Relaxed structures: MoSTe

Sheets with different numbers of (0001) layers were taken from layered MoSTe, stacked as in the bulk. Indices refer to the conventional cell of the ordered crystal (P-3m1). Each sheet stands free in vacuum, and its atoms and in-plane lattice relaxed.

A sheet of MoSTe (P-3m1), 4 layers, relaxed in PBE+D3(BJ) (VASP):
12
Lattice="3.3194 0 0 -1.6597 2.8747 0 0 0 35.9856" pbc="T T F"
S 1.66 0.958 6.453
Mo 0 1.916 7.933
Te 1.66 0.958 9.849
Te 0 1.916 13.144
Mo 1.66 0.958 15.057
S 0 1.916 16.535
S 1.66 0.958 19.45
Mo 0 1.916 20.929
Te 1.66 0.958 22.842
Te 0 1.916 26.137
Mo 1.66 0.958 28.052
S 0 1.916 29.533
